Relaxed structures: La2ScAlO6

In La2ScAlO6, every La atom was replaced by Y, In, Lu or Bi. Each began in the structure of La2ScAlO6, and the atoms and the lattice relaxed within its symmetry.

Lu2ScAlO6 (P4/mmm), unstable to distortion according to a learned potential, relaxed in PBE (VASP):
{"group": "P4/mmm", "cell": {"a": 3.867, "c": 7.607}, "sites": [["Al", "1b", 0, 0, 0.5], ["Lu", "2h", 0.5, 0.5, 0.2616], ["O", "2e", 0, 0.5, 0.5], ["O", "2f", 0, 0.5, 0], ["O", "2g", 0, 0, 0.2659], ["Sc", "1a", 0, 0, 0]]}

Lu2ScAlO6 (P4/mmm), held on the lattice of La2ScAlO6, relaxed in PBE (VASP):
{"group": "P4/mmm", "cell": {"a": 3.974, "c": 7.807}, "sites": [["Al", "1b", 0, 0, 0.5], ["Lu", "2h", 0.5, 0.5, 0.2638], ["O", "2e", 0, 0.5, 0.5], ["O", "2f", 0, 0.5, 0], ["O", "2g", 0, 0, 0.2671], ["Sc", "1a", 0, 0, 0]]}
